Relaxed structures: GaAl2P3

Hydrostatic pressure was applied to GaAl2P3. The atoms and the lattice relaxed at each pressure.

GaAl2P3 (I-4m2), relaxed in r2SCAN (VASP):
{"group": "I-4m2", "cell": {"a": 3.866, "c": 16.381}, "sites": [["Al", "4e", 0, 0, 0.1665], ["Ga", "2b", 0, 0, 0.5], ["P", "2c", 0, 0.5, 0.25], ["P", "4f", 0, 0.5, 0.5834]]}

GaAl2P3 (I-4m2), relaxed in LDA (SIESTA):
{"group": "I-4m2", "cell": {"a": 3.85, "c": 16.317}, "sites": [["Al", "4e", 0, 0, 0.1664], ["Ga", "2b", 0, 0, 0.5], ["P", "2c", 0, 0.5, 0.25], ["P", "4f", 0, 0.5, 0.5832]]}

GaAl2P3 (I-4m2), at 0.5 GPa, relaxed in r2SCAN (VASP):
{"group": "I-4m2", "cell": {"a": 3.859, "c": 16.351}, "sites": [["Al", "4e", 0, 0, 0.1665], ["Ga", "2b", 0, 0, 0.5], ["P", "2c", 0, 0.5, 0.25], ["P", "4f", 0, 0.5, 0.5834]]}

GaAl2P3 (I-4m2), at 0.5 GPa, relaxed in PBEsol (VASP):
{"group": "I-4m2", "cell": {"a": 3.855, "c": 16.337}, "sites": [["Al", "4e", 0, 0, 0.1664], ["Ga", "2b", 0, 0, 0.5], ["P", "2c", 0, 0.5, 0.25], ["P", "4f", 0, 0.5, 0.583]]}

GaAl2P3 (I-4m2), at 1 GPa, relaxed in r2SCAN (VASP):
{"group": "I-4m2", "cell": {"a": 3.852, "c": 16.322}, "sites": [["Al", "4e", 0, 0, 0.1665], ["Ga", "2b", 0, 0, 0.5], ["P", "2c", 0, 0.5, 0.25], ["P", "4f", 0, 0.5, 0.5834]]}

GaAl2P3 (I-4m2), at 1 GPa, relaxed in PBEsol (VASP):
{"group": "I-4m2", "cell": {"a": 3.848, "c": 16.307}, "sites": [["Al", "4e", 0, 0, 0.1664], ["Ga", "2b", 0, 0, 0.5], ["P", "2c", 0, 0.5, 0.25], ["P", "4f", 0, 0.5, 0.583]]}

GaAl2P3 (I-4m2), at 2 GPa, relaxed in r2SCAN (VASP):
{"group": "I-4m2", "cell": {"a": 3.839, "c": 16.266}, "sites": [["Al", "4e", 0, 0, 0.1665], ["Ga", "2b", 0, 0, 0.5], ["P", "2c", 0, 0.5, 0.25], ["P", "4f", 0, 0.5, 0.5833]]}

GaAl2P3 (I-4m2), at 2 GPa, relaxed in PBEsol (VASP):
{"group": "I-4m2", "cell": {"a": 3.834, "c": 16.248}, "sites": [["Al", "4e", 0, 0, 0.1664], ["Ga", "2b", 0, 0, 0.5], ["P", "2c", 0, 0.5, 0.25], ["P", "4f", 0, 0.5, 0.583]]}

GaAl2P3 (I-4m2), at 2 GPa, relaxed in LDA (SIESTA):
{"group": "I-4m2", "cell": {"a": 3.822, "c": 16.197}, "sites": [["Al", "4e", 0, 0, 0.1664], ["Ga", "2b", 0, 0, 0.5], ["P", "2c", 0, 0.5, 0.25], ["P", "4f", 0, 0.5, 0.5832]]}
